Relaxed structures: Pb5SSe3Te

In Pb5SSe3Te, every Pb atom was replaced by Ge, Cd or Sn. Each began in the structure of Pb5SSe3Te, and the atoms and the lattice relaxed within its symmetry.

Pb5SSe3Te (I4mm), relaxed in SOGGA (VASP):
{"group": "I4mm", "cell": {"a": 4.32, "c": 30.566}, "sites": [["Pb", "2a", 0, 0, 0.1965], ["Pb", "2a", 0, 0, 0.4044], ["Pb", "2a", 0, 0, 0.6015], ["Pb", "2a", 0, 0, 0.7936], ["Pb", "2a", 0, 0, 0.9983], ["S", "2a", 0, 0, 0.6992], ["Se", "2a", 0, 0, 0.1003], ["Se", "2a", 0, 0, 0.5034], ["Se", "2a", 0, 0, 0.9008], ["Te", "2a", 0, 0, 0.3021]]}

Pb5SSe3Te (I4mm), relaxed in r2SCAN+SOC (our DFT code):
{"group": "I4mm", "cell": {"a": 4.382, "c": 31.652}, "sites": [["Pb", "2a", 0, 0, 0.1941], ["Pb", "2a", 0, 0, 0.4034], ["Pb", "2a", 0, 0, 0.5978], ["Pb", "2a", 0, 0, 0.7871], ["Pb", "2a", 0, 0, 0.9975], ["S", "2a", 0, 0, 0.699], ["Se", "2a", 0, 0, 0.1039], ["Se", "2a", 0, 0, 0.5053], ["Se", "2a", 0, 0, 0.9068], ["Te", "2a", 0, 0, 0.3051]]}

Pb5SSe3Te (I4mm), relaxed in HISS (our DFT code):
{"group": "I4mm", "cell": {"a": 4.376, "c": 31.322}, "sites": [["Pb", "2a", 0, 0, 0.1951], ["Pb", "2a", 0, 0, 0.4032], ["Pb", "2a", 0, 0, 0.5986], ["Pb", "2a", 0, 0, 0.7892], ["Pb", "2a", 0, 0, 0.9977], ["S", "2a", 0, 0, 0.6997], ["Se", "2a", 0, 0, 0.1031], ["Se", "2a", 0, 0, 0.5045], ["Se", "2a", 0, 0, 0.9055], ["Te", "2a", 0, 0, 0.3035]]}

Pb5SSe3Te (I4mm), relaxed in vdW-DF-cx (SIESTA):
{"group": "I4mm", "cell": {"a": 4.385, "c": 30.944}, "sites": [["Pb", "2a", 0, 0, 0.1969], ["Pb", "2a", 0, 0, 0.4041], ["Pb", "2a", 0, 0, 0.6021], ["Pb", "2a", 0, 0, 0.7953], ["Pb", "2a", 0, 0, 0.9989], ["S", "2a", 0, 0, 0.6993], ["Se", "2a", 0, 0, 0.0996], ["Se", "2a", 0, 0, 0.5029], ["Se", "2a", 0, 0, 0.8999], ["Te", "2a", 0, 0, 0.3011]]}

Ge5SSe3Te (I4mm), unstable to distortion according to a learned potential, relaxed in SOGGA (VASP):
{"group": "I4mm", "cell": {"a": 3.938, "c": 28.052}, "sites": [["Ge", "2a", 0, 0, 0.1956], ["Ge", "2a", 0, 0, 0.4035], ["Ge", "2a", 0, 0, 0.5984], ["Ge", "2a", 0, 0, 0.788], ["Ge", "2a", 0, 0, 0.9974], ["S", "2a", 0, 0, 0.7007], ["Se", "2a", 0, 0, 0.1031], ["Se", "2a", 0, 0, 0.5047], ["Se", "2a", 0, 0, 0.9051], ["Te", "2a", 0, 0, 0.3035]]}

Ge5SSe3Te (I4mm), unstable to distortion according to a learned potential, relaxed in r2SCAN+SOC (our DFT code):
{"group": "I4mm", "cell": {"a": 4.023, "c": 28.967}, "sites": [["Ge", "2a", 0, 0, 0.1935], ["Ge", "2a", 0, 0, 0.4], ["Ge", "2a", 0, 0, 0.5953], ["Ge", "2a", 0, 0, 0.7863], ["Ge", "2a", 0, 0, 0.9958], ["S", "2a", 0, 0, 0.7031], ["Se", "2a", 0, 0, 0.1058], ["Se", "2a", 0, 0, 0.507], ["Se", "2a", 0, 0, 0.9082], ["Te", "2a", 0, 0, 0.3049]]}

Ge5SSe3Te (I4mm), unstable to distortion according to a learned potential, relaxed in HSE06 (our DFT code):
{"group": "I4mm", "cell": {"a": 4.018, "c": 28.833}, "sites": [["Ge", "2a", 0, 0, 0.1938], ["Ge", "2a", 0, 0, 0.4004], ["Ge", "2a", 0, 0, 0.5957], ["Ge", "2a", 0, 0, 0.7868], ["Ge", "2a", 0, 0, 0.996], ["S", "2a", 0, 0, 0.703], ["Se", "2a", 0, 0, 0.1054], ["Se", "2a", 0, 0, 0.5066], ["Se", "2a", 0, 0, 0.9076], ["Te", "2a", 0, 0, 0.3047]]}

Ge5SSe3Te (I4mm), unstable to distortion according to a learned potential, relaxed in HISS (our DFT code):
{"group": "I4mm", "cell": {"a": 4.021, "c": 28.792}, "sites": [["Ge", "2a", 0, 0, 0.1934], ["Ge", "2a", 0, 0, 0.3997], ["Ge", "2a", 0, 0, 0.5953], ["Ge", "2a", 0, 0, 0.7869], ["Ge", "2a", 0, 0, 0.9955], ["S", "2a", 0, 0, 0.7038], ["Se", "2a", 0, 0, 0.1059], ["Se", "2a", 0, 0, 0.5071], ["Se", "2a", 0, 0, 0.9079], ["Te", "2a", 0, 0, 0.3047]]}

Ge5SSe3Te (I4mm), unstable to distortion according to a learned potential, relaxed in vdW-DF-cx (SIESTA):
{"group": "I4mm", "cell": {"a": 4.034, "c": 28.847}, "sites": [["Ge", "2a", 0, 0, 0.1949], ["Ge", "2a", 0, 0, 0.4017], ["Ge", "2a", 0, 0, 0.5977], ["Ge", "2a", 0, 0, 0.7882], ["Ge", "2a", 0, 0, 0.9967], ["S", "2a", 0, 0, 0.7015], ["Se", "2a", 0, 0, 0.104], ["Se", "2a", 0, 0, 0.5058], ["Se", "2a", 0, 0, 0.9054], ["Te", "2a", 0, 0, 0.3041]]}

Cd5SSe3Te (I4mm), unstable to distortion according to a learned potential, relaxed in r2SCAN (our DFT code):
{"group": "I4mm", "cell": {"a": 4.043, "c": 28.987}, "sites": [["Cd", "2a", 0, 0, 0.0002], ["Cd", "2a", 0, 0, 0.1952], ["Cd", "2a", 0, 0, 0.4074], ["Cd", "2a", 0, 0, 0.6015], ["Cd", "2a", 0, 0, 0.7874], ["S", "2a", 0, 0, 0.6962], ["Se", "2a", 0, 0, 0.1014], ["Se", "2a", 0, 0, 0.5047], ["Se", "2a", 0, 0, 0.905], ["Te", "2a", 0, 0, 0.3008]]}

Cd5SSe3Te (I4mm), unstable to distortion according to a learned potential, relaxed in PBEsol (our DFT code):
{"group": "I4mm", "cell": {"a": 3.988, "c": 28.805}, "sites": [["Cd", "2a", 0, 0, 0.0001], ["Cd", "2a", 0, 0, 0.1952], ["Cd", "2a", 0, 0, 0.4076], ["Cd", "2a", 0, 0, 0.6016], ["Cd", "2a", 0, 0, 0.7871], ["S", "2a", 0, 0, 0.6961], ["Se", "2a", 0, 0, 0.1012], ["Se", "2a", 0, 0, 0.5046], ["Se", "2a", 0, 0, 0.9047], ["Te", "2a", 0, 0, 0.3018]]}

Cd5SSe3Te (I4mm), unstable to distortion according to a learned potential, relaxed in SOGGA (VASP):
{"group": "I4mm", "cell": {"a": 3.981, "c": 28.582}, "sites": [["Cd", "2a", 0, 0, 0.1956], ["Cd", "2a", 0, 0, 0.4075], ["Cd", "2a", 0, 0, 0.602], ["Cd", "2a", 0, 0, 0.7886], ["Cd", "2a", 0, 0, 0.9998], ["S", "2a", 0, 0, 0.6965], ["Se", "2a", 0, 0, 0.1009], ["Se", "2a", 0, 0, 0.5043], ["Se", "2a", 0, 0, 0.9033], ["Te", "2a", 0, 0, 0.3017]]}

Cd5SSe3Te (I4mm), unstable to distortion according to a learned potential, relaxed in r2SCAN+SOC (our DFT code):
{"group": "I4mm", "cell": {"a": 4.041, "c": 29.009}, "sites": [["Cd", "2a", 0, 0, 0.0002], ["Cd", "2a", 0, 0, 0.1951], ["Cd", "2a", 0, 0, 0.4075], ["Cd", "2a", 0, 0, 0.6015], ["Cd", "2a", 0, 0, 0.7873], ["S", "2a", 0, 0, 0.6961], ["Se", "2a", 0, 0, 0.1015], ["Se", "2a", 0, 0, 0.5048], ["Se", "2a", 0, 0, 0.9052], ["Te", "2a", 0, 0, 0.3009]]}

Cd5SSe3Te (I4mm), unstable to distortion according to a learned potential, relaxed in HSE06 (our DFT code):
{"group": "I4mm", "cell": {"a": 4.034, "c": 29.216}, "sites": [["Cd", "2a", 0, 0, 0.0001], ["Cd", "2a", 0, 0, 0.1949], ["Cd", "2a", 0, 0, 0.4076], ["Cd", "2a", 0, 0, 0.6009], ["Cd", "2a", 0, 0, 0.785], ["S", "2a", 0, 0, 0.6958], ["Se", "2a", 0, 0, 0.1022], ["Se", "2a", 0, 0, 0.5055], ["Se", "2a", 0, 0, 0.9065], ["Te", "2a", 0, 0, 0.3015]]}

Cd5SSe3Te (I4mm), unstable to distortion according to a learned potential, relaxed in HISS (our DFT code):
{"group": "I4mm", "cell": {"a": 4.02, "c": 29.132}, "sites": [["Cd", "2a", 0, 0, 0.0002], ["Cd", "2a", 0, 0, 0.1948], ["Cd", "2a", 0, 0, 0.4071], ["Cd", "2a", 0, 0, 0.6007], ["Cd", "2a", 0, 0, 0.7849], ["S", "2a", 0, 0, 0.6959], ["Se", "2a", 0, 0, 0.1024], ["Se", "2a", 0, 0, 0.5055], ["Se", "2a", 0, 0, 0.9069], ["Te", "2a", 0, 0, 0.3015]]}

Cd5SSe3Te (I4mm), unstable to distortion according to a learned potential, relaxed in vdW-DF-cx (SIESTA):
{"group": "I4mm", "cell": {"a": 4.014, "c": 28.538}, "sites": [["Cd", "2a", 0, 0, 0.196], ["Cd", "2a", 0, 0, 0.4066], ["Cd", "2a", 0, 0, 0.6028], ["Cd", "2a", 0, 0, 0.7909], ["Cd", "2a", 0, 0, 0.9992], ["S", "2a", 0, 0, 0.697], ["Se", "2a", 0, 0, 0.1], ["Se", "2a", 0, 0, 0.5041], ["Se", "2a", 0, 0, 0.9019], ["Te", "2a", 0, 0, 0.3014]]}

Sn5SSe3Te (I4mm), unstable to distortion according to a learned potential, relaxed in SOGGA (VASP):
{"group": "I4mm", "cell": {"a": 4.211, "c": 29.796}, "sites": [["S", "2a", 0, 0, 0.7], ["Se", "2a", 0, 0, 0.1005], ["Se", "2a", 0, 0, 0.5036], ["Se", "2a", 0, 0, 0.9016], ["Sn", "2a", 0, 0, 0.1964], ["Sn", "2a", 0, 0, 0.4043], ["Sn", "2a", 0, 0, 0.601], ["Sn", "2a", 0, 0, 0.7923], ["Sn", "2a", 0, 0, 0.9984], ["Te", "2a", 0, 0, 0.3019]]}

Sn5SSe3Te (I4mm), unstable to distortion according to a learned potential, relaxed in r2SCAN+SOC (our DFT code):
{"group": "I4mm", "cell": {"a": 4.291, "c": 30.834}, "sites": [["S", "2a", 0, 0, 0.7011], ["Se", "2a", 0, 0, 0.1042], ["Se", "2a", 0, 0, 0.5054], ["Se", "2a", 0, 0, 0.907], ["Sn", "2a", 0, 0, 0.1943], ["Sn", "2a", 0, 0, 0.4023], ["Sn", "2a", 0, 0, 0.597], ["Sn", "2a", 0, 0, 0.7875], ["Sn", "2a", 0, 0, 0.9971], ["Te", "2a", 0, 0, 0.3043]]}

Sn5SSe3Te (I4mm), unstable to distortion according to a learned potential, relaxed in HISS (our DFT code):
{"group": "I4mm", "cell": {"a": 4.286, "c": 30.702}, "sites": [["S", "2a", 0, 0, 0.7022], ["Se", "2a", 0, 0, 0.1044], ["Se", "2a", 0, 0, 0.5057], ["Se", "2a", 0, 0, 0.9069], ["Sn", "2a", 0, 0, 0.1942], ["Sn", "2a", 0, 0, 0.4013], ["Sn", "2a", 0, 0, 0.5966], ["Sn", "2a", 0, 0, 0.788], ["Sn", "2a", 0, 0, 0.9966], ["Te", "2a", 0, 0, 0.304]]}

Sn5SSe3Te (I4mm), unstable to distortion according to a learned potential, relaxed in vdW-DF-cx (SIESTA):
{"group": "I4mm", "cell": {"a": 4.293, "c": 30.376}, "sites": [["S", "2a", 0, 0, 0.7001], ["Se", "2a", 0, 0, 0.1007], ["Se", "2a", 0, 0, 0.5037], ["Se", "2a", 0, 0, 0.9013], ["Sn", "2a", 0, 0, 0.1964], ["Sn", "2a", 0, 0, 0.4037], ["Sn", "2a", 0, 0, 0.601], ["Sn", "2a", 0, 0, 0.7928], ["Sn", "2a", 0, 0, 0.9982], ["Te", "2a", 0, 0, 0.302]]}

Sn5SSe3Te (I4mm), held on the lattice of Pb5SSe3Te, relaxed in SOGGA (VASP):
{"group": "I4mm", "cell": {"a": 4.32, "c": 30.568}, "sites": [["S", "2a", 0, 0, 0.7003], ["Se", "2a", 0, 0, 0.1029], ["Se", "2a", 0, 0, 0.5045], ["Se", "2a", 0, 0, 0.9058], ["Sn", "2a", 0, 0, 0.1952], ["Sn", "2a", 0, 0, 0.4039], ["Sn", "2a", 0, 0, 0.5985], ["Sn", "2a", 0, 0, 0.7883], ["Sn", "2a", 0, 0, 0.9978], ["Te", "2a", 0, 0, 0.3029]]}

Sn5SSe3Te (I4mm), held on the lattice of Pb5SSe3Te, relaxed in r2SCAN+SOC (our DFT code):
{"group": "I4mm", "cell": {"a": 4.382, "c": 31.659}, "sites": [["S", "2a", 0, 0, 0.7024], ["Se", "2a", 0, 0, 0.1058], ["Se", "2a", 0, 0, 0.507], ["Se", "2a", 0, 0, 0.9092], ["Sn", "2a", 0, 0, 0.1929], ["Sn", "2a", 0, 0, 0.4004], ["Sn", "2a", 0, 0, 0.5952], ["Sn", "2a", 0, 0, 0.7858], ["Sn", "2a", 0, 0, 0.9963], ["Te", "2a", 0, 0, 0.3049]]}

Sn5SSe3Te (I4mm), held on the lattice of Pb5SSe3Te, relaxed in HSE06 (our DFT code):
{"group": "I4mm", "cell": {"a": 4.389, "c": 31.444}, "sites": [["S", "2a", 0, 0, 0.7023], ["Se", "2a", 0, 0, 0.1054], ["Se", "2a", 0, 0, 0.5065], ["Se", "2a", 0, 0, 0.9087], ["Sn", "2a", 0, 0, 0.1933], ["Sn", "2a", 0, 0, 0.4008], ["Sn", "2a", 0, 0, 0.5955], ["Sn", "2a", 0, 0, 0.7864], ["Sn", "2a", 0, 0, 0.9964], ["Te", "2a", 0, 0, 0.3045]]}

Sn5SSe3Te (I4mm), held on the lattice of Pb5SSe3Te, relaxed in HISS (our DFT code):
{"group": "I4mm", "cell": {"a": 4.376, "c": 31.33}, "sites": [["S", "2a", 0, 0, 0.7031], ["Se", "2a", 0, 0, 0.1057], ["Se", "2a", 0, 0, 0.5069], ["Se", "2a", 0, 0, 0.9087], ["Sn", "2a", 0, 0, 0.1931], ["Sn", "2a", 0, 0, 0.4001], ["Sn", "2a", 0, 0, 0.5952], ["Sn", "2a", 0, 0, 0.7866], ["Sn", "2a", 0, 0, 0.9961], ["Te", "2a", 0, 0, 0.3046]]}

Sn5SSe3Te (I4mm), held on the lattice of Pb5SSe3Te, relaxed in vdW-DF-cx (SIESTA):
{"group": "I4mm", "cell": {"a": 4.385, "c": 30.945}, "sites": [["S", "2a", 0, 0, 0.7003], ["Se", "2a", 0, 0, 0.1027], ["Se", "2a", 0, 0, 0.5045], ["Se", "2a", 0, 0, 0.9046], ["Sn", "2a", 0, 0, 0.1954], ["Sn", "2a", 0, 0, 0.4033], ["Sn", "2a", 0, 0, 0.5991], ["Sn", "2a", 0, 0, 0.7896], ["Sn", "2a", 0, 0, 0.9976], ["Te", "2a", 0, 0, 0.303]]}
